Sn2Ge2Se3Te (Pmmm)

The starting structure is that of GeSe (Fm-3m), with 1/4 of the Se replaced by Te and 1/2 of the Ge replaced by Sn in one ordered arrangement.

Method
The geometry is from PBE (VASP, 500 eV cutoff) under symmetry constraints. Values from the machine-learned potential PET-OMat-S follow a separate relaxation.

Computing times, on virtual CPUs of a shared server
Method | k-points | One run
PBE (VASP) | 9×7×5 | 5.4 min on 2 CPUs
PET-OMat-S | n/a | under 1 s on 1 CPU
One run is the wall time to compute the 8-atom cell from scratch, at fixed geometry with those k-points, plus any analysis of its bands, orbitals and charges, which differs between methods.

A machine-learned potential finds that this structure, once disturbed, distorts and gains at least 45 meV per atom.

Structure
data_Sn2Ge2Se3Te
_symmetry_space_group_name_H-M 'Pmmm'
_symmetry_Int_Tables_number 47
_cell_length_a 4.235
_cell_length_b 5.951
_cell_length_c 8.468
_cell_angle_alpha 90
_cell_angle_beta 90
_cell_angle_gamma 90
loop_
_atom_site_label
_atom_site_fract_x
_atom_site_fract_y
_atom_site_fract_z
Ge1 0 0 0
Ge2 0 0 0.5
Se1 0 0.5 0
Se2 0.5 0 0.2477
Sn1 0.5 0.5 0.2373
Te1 0 0.5 0.5

Sn has 4 Se at 2.92 to 2.98 and 2 Te at 3.07 Å.

Properties
Method | Formation energy (eV/atom) | Volume per atom (Å³) | Bulk modulus (GPa)
PBE | −0.227 | 26.68 | n/a
PET-OMat-S | −0.235 | 26.65 | 48

It has no band gap in PBE.

Stability
At 0 K, PET-OMat-S finds it unstable, with imaginary vibration at the zone centre (down to 123i cm⁻¹).